Orthorhombic V4WFe from first principles

V4WFe was built from V4WRu (Cmmm) by replacing Ru by Fe.

Method
Structure relaxed by r2SCAN in our DFT code. Also run on that structure: RPA@r2SCAN (VASP). Relaxed separately: PBEsol (our DFT code).

Computing times, on virtual CPUs of a shared Intel Xeon server
Method | k-points | One run
r2SCAN (our DFT code) | 10×10×9 | 3.1 min on 1 CPU
PBEsol (our DFT code) | 10×10×9 | 2.1 min on 1 CPU
r2SCAN (our DFT code, second run) | 10×10×9 | 1.9 min on 1 CPU
RPA@r2SCAN (VASP) | n/a | not given
One run is the wall time to compute the 6-atom cell from scratch, at fixed geometry with those k-points, plus any analysis of its bands, orbitals and charges, which differs between methods. The RPA's time for a cell covers about twenty starts of its program, on the primitive cell and several k-meshes, which count as one run.

The properties listed below are for a state with no moment on Fe. The RPA's numerical error is about 5 meV per atom in a crystal with a clear gap and 15 in one without, or at times three times that, so it doesn't resolve smaller differences. Its formation energies count from magnetic elements whose own energies can be 0.1 to 0.2 eV per atom off. The density of states is a broadened average over interpolated bands, and can be 20% or more from the value at the Fermi level itself.

Properties
Formation energy (eV/atom): r2SCAN gives −0.041, PBEsol gives −0.132, RPA@r2SCAN gives −0.105
Volume per atom (Å³): r2SCAN gives 13.04, PBEsol gives 12.80
Bulk modulus (GPa): PBEsol gives 238
Density of states at E_F (states/eV per atom): r2SCAN gives 0.51, PBEsol gives 0.54

It has no band gap in r2SCAN, and the states at the Fermi level are mainly V d.

Stability
At 0 K, r2SCAN finds no imaginary vibration at the zone centre.

Structure
The crystal is orthorhombic (Cmmm). Its primitive cell in JSON:
{"lattice_angstrom": [[-3.1702, -3.7961, 0.0], [4.9458, 0.0175, 0.0], [0.0, 0.0, 4.18]], "species": ["V", "V", "V", "V", "Fe", "W"], "fractional": [[0.6649, 0.3351, 0.0], [0.3351, 0.6649, 0.0], [0.8348, 0.1652, 0.5], [0.1652, 0.8348, 0.5], [0.5, 0.5, 0.5], [0.0, 0.0, 0.0]]}